Relaxed structures: Ag2O

Shear strain was applied to Ag2O between [001] and [110]. The strain is the decrease of the right angle between them, in hundredths of a radian. Only the atoms relaxed in the strained cells.

Ag2O (Pn-3m), +1.2% shear strain between [001] and [110], relaxed in PBEsol:
{"group": "C2/m", "cell": {"a": 6.657, "b": 6.657, "c": 4.707, "beta": 90.69}, "sites": [["Ag", "2c", 0, 0, 0.5], ["Ag", "2d", 0, 0.5, 0.5], ["Ag", "4e", 0.25, 0.25, 0], ["O", "4i", 0.248, 0, 0.25]]}

Ag2O (Pn-3m), +2.4% shear strain between [001] and [110], relaxed in PBEsol:
{"group": "C2/m", "cell": {"a": 6.657, "b": 6.657, "c": 4.708, "beta": 91.38}, "sites": [["Ag", "2a", 0, 0, 0], ["Ag", "2b", 0, 0.5, 0], ["Ag", "4f", 0.25, 0.25, 0.5], ["O", "4i", 0.246, 0.5, 0.7499]]}

Ag2O (Pn-3m), +3.6% shear strain between [001] and [110], relaxed in PBEsol:
{"group": "C2/m", "cell": {"a": 6.658, "b": 6.657, "c": 4.708, "beta": 92.06}, "sites": [["Ag", "2a", 0, 0, 0], ["Ag", "2b", 0, 0.5, 0], ["Ag", "4f", 0.25, 0.25, 0.5], ["O", "4i", 0.244, 0.5, 0.7497]]}
